Relaxed structures: GeSiC2

Films of GeSiC2 with (110) faces were cut to different thicknesses. Hydrogen caps every broken bond. The in-plane lattice was held at the bulk's, and all atoms relaxed.

The (110) surface of GeSiC2 (I-42d), 6.4 Å film, hydrogen-capped, relaxed in PBE (VASP):
24
Lattice="5.4987 0 0 -1.8296 5.1853 0 0 0 20.3413" pbc="T T F"
H 1.159 3.145 6.508
H 4.805 0.417 6.557
H 2.299 0.257 6.893
H 4.195 2.935 6.954
C 1.77 0.631 7.784
Ge 1.842 2.591 7.787
Si -1.816 5.17 7.815
C 3.693 3.286 7.873
C 4.615 0.691 9.317
Si -0.904 2.585 9.383
C 0.895 3.191 9.426
Ge 0.925 5.181 9.38
C 3.644 3.191 10.915
C 1.866 0.691 11.024
Si 1.845 2.585 10.958
Ge -1.825 5.181 10.962
C 0.943 3.286 12.468
Si 0.933 5.17 12.526
C 4.52 0.631 12.558
Ge -0.907 2.591 12.555
H 5.048 0.257 13.449
H 1.445 2.935 13.387
H 2.056 0.417 13.784
H 3.908 3.145 13.833

The (110) surface of GeSiC2 (I-42d), 7.9 Å film, hydrogen-capped, relaxed in PBE (VASP):
28
Lattice="5.4987 0 0 -1.8296 5.1853 0 0 0 21.9293" pbc="T T F"
H 1.154 3.145 6.513
H 4.803 0.421 6.562
H 2.3 0.259 6.893
H 4.189 2.936 6.945
C 1.771 0.631 7.784
Ge 1.841 2.591 7.79
Si -1.815 5.169 7.816
C 3.692 3.285 7.867
C 4.617 0.69 9.319
Si -0.906 2.585 9.377
C 0.892 3.193 9.43
Ge 0.924 5.183 9.383
C 3.64 3.188 10.903
C 1.874 0.692 11.026
Si 1.839 2.59 10.965
Ge -1.821 5.179 10.965
Ge -0.911 2.589 12.547
C 0.955 3.282 12.5
C 4.554 0.602 12.61
Si 0.93 5.18 12.552
C 1.8 0.61 14.062
Ge 1.838 2.587 14.139
C 3.663 3.305 14.145
Si -1.81 5.176 14.113
H 2.294 0.258 14.984
H 4.19 2.931 15.037
H 4.871 0.516 15.367
H 1.087 3.051 15.416

The (110) surface of GeSiC2 (I-42d), 9.5 Å film, hydrogen-capped, relaxed in PBE (VASP):
32
Lattice="5.4987 0 0 -1.8296 5.1853 0 0 0 23.5174" pbc="T T F"
H 1.157 3.145 6.507
H 4.803 0.42 6.562
H 2.299 0.258 6.894
H 4.191 2.937 6.948
C 1.77 0.632 7.785
Ge 1.841 2.592 7.786
Si -1.816 5.17 7.817
C 3.692 3.286 7.869
C 4.615 0.69 9.32
Si -0.906 2.584 9.378
C 0.891 3.194 9.425
Ge 0.923 5.185 9.384
C 3.64 3.188 10.905
C 1.87 0.695 11.028
Si 1.838 2.592 10.96
Ge -1.825 5.18 10.967
C 0.956 3.288 12.489
C 4.555 0.595 12.612
Ge -0.91 2.588 12.55
Si 0.923 5.185 12.558
C 1.806 0.601 14.092
Ge 1.838 2.592 14.134
Si -1.82 5.177 14.14
C 3.701 3.283 14.198
C 4.606 0.693 15.649
Ge 2.756 0 15.731
Si -0.901 2.577 15.7
C 0.855 3.225 15.733
H 5.106 0.344 16.57
H 1.384 2.85 16.623
H 2.071 0.552 17.01
H 3.888 3.012 16.955

The (110) surface of GeSiC2 (I-42d), 11.1 Å film, hydrogen-capped, relaxed in PBE (VASP):
36
Lattice="5.4987 0 0 -1.8296 5.1853 0 0 0 25.1054" pbc="T T F"
H 1.156 3.147 6.51
H 4.801 0.42 6.563
H 2.297 0.259 6.891
H 4.191 2.937 6.948
C 1.769 0.632 7.783
Ge 1.841 2.592 7.787
Si -1.816 5.17 7.817
C 3.692 3.286 7.869
C 4.615 0.69 9.32
Si -0.906 2.585 9.378
C 0.891 3.194 9.426
Ge 0.923 5.185 9.381
C 3.64 3.188 10.906
C 1.87 0.695 11.024
Si 1.839 2.591 10.96
Ge -1.825 5.18 10.969
C 0.956 3.287 12.491
C 4.551 0.597 12.614
Ge -0.91 2.59 12.553
Si 0.921 5.185 12.553
C 1.802 0.598 14.081
Ge 1.841 2.59 14.137
Si -1.827 5.182 14.145
C 3.708 3.284 14.2
C 4.618 0.689 15.679
Si -0.904 2.587 15.727
Ge 0.921 5.183 15.724
C 0.889 3.196 15.785
C 3.633 3.203 17.236
C 1.827 0.714 17.323
Si 1.853 2.585 17.288
Ge -1.827 5.18 17.318
H 2.355 0.341 18.214
H 4.128 2.849 18.158
H 1.206 3.111 18.542
H 4.75 0.456 18.596
